Relaxed structures: ScYO3

Hydrostatic pressure was applied to ScYO3. The atoms and the lattice relaxed at each pressure.

ScYO3 (R-3c), at 2.5 GPa, relaxed in PBE (VASP):
{"group": "R-3c", "cell": {"a": 5.725, "c": 14.814}, "sites": [["O", "18e", 0, 0.3435, 0.25], ["Sc", "6a", 0, 0, 0.25], ["Y", "6b", 0, 0, 0]]}

ScYO3 (R-3c), at 5 GPa, relaxed in PBE (VASP):
{"group": "R-3c", "cell": {"a": 5.707, "c": 14.617}, "sites": [["O", "18e", 0, 0.3439, 0.75], ["Sc", "6a", 0, 0, 0.25], ["Y", "6b", 0, 0, 0]]}

ScYO3 (R-3c), at 10 GPa, relaxed in PBE (VASP):
{"group": "R-3c", "cell": {"a": 5.674, "c": 14.263}, "sites": [["O", "18e", 0, 0.3444, 0.75], ["Sc", "6a", 0, 0, 0.25], ["Y", "6b", 0, 0, 0]]}
